Relaxed structures: MnCo2Sn

The amount of Cd in MnCo2Sn was varied, by putting it in place of one Sn atom in cells of 32 and 16 atoms. In each cell the atoms and the lattice relaxed.

MnCo2Sn (Fm-3m), spin-polarized, relaxed in HSE12 (doubtful):
{"group": "Fm-3m", "cell": {"a": 6.287}, "sites": [["Co", "8c", 0.25, 0.25, 0.25], ["Mn", "4a", 0, 0, 0], ["Sn", "4b", 0, 0, 0.5]]}

Cd substituting for Sn in MnCo2Sn (Fm-3m), 12.5% Cd, spin-polarized, relaxed in PBEsol:
{"group": "Fm-3m", "cell": {"a": 11.785}, "sites": [["Cd", "4b", 0, 0, 0.5], ["Co", "32f", 0.1248, 0.1248, 0.1248], ["Co", "32f", 0.1264, 0.1264, 0.3736], ["Mn", "8c", 0.25, 0.25, 0.25], ["Mn", "24e", 0, 0, 0.2524], ["Sn", "4a", 0, 0, 0], ["Sn", "24d", 0, 0.25, 0.25]]}

Cd substituting for Sn in MnCo2Sn (Fm-3m), 25% Cd, spin-polarized, relaxed in PBEsol:
{"group": "Pm-3m", "cell": {"a": 5.885}, "sites": [["Cd", "1b", 0.5, 0.5, 0.5], ["Co", "8g", 0.2474, 0.2474, 0.2474], ["Mn", "1a", 0, 0, 0], ["Mn", "3c", 0, 0.5, 0.5], ["Sn", "3d", 0, 0, 0.5]]}

Cd substituting for Sn in MnCo2Sn (Fm-3m), 25% Cd, spin-polarized, relaxed in HSE12 (doubtful):
{"group": "Pm-3m", "cell": {"a": 6.299}, "sites": [["Cd", "1b", 0.5, 0.5, 0.5], ["Co", "8g", 0.2495, 0.2495, 0.2495], ["Mn", "1a", 0, 0, 0], ["Mn", "3c", 0, 0.5, 0.5], ["Sn", "3d", 0, 0, 0.5]]}

Cd substituting for Sn in MnCo2Sn (Fm-3m), 25% Cd, spin-polarized, relaxed in HSE06 (doubtful):
{"group": "Pm-3m", "cell": {"a": 6.264}, "sites": [["Cd", "1b", 0.5, 0.5, 0.5], ["Co", "8g", 0.2494, 0.2494, 0.2494], ["Mn", "1a", 0, 0, 0], ["Mn", "3c", 0, 0.5, 0.5], ["Sn", "3d", 0, 0, 0.5]]}
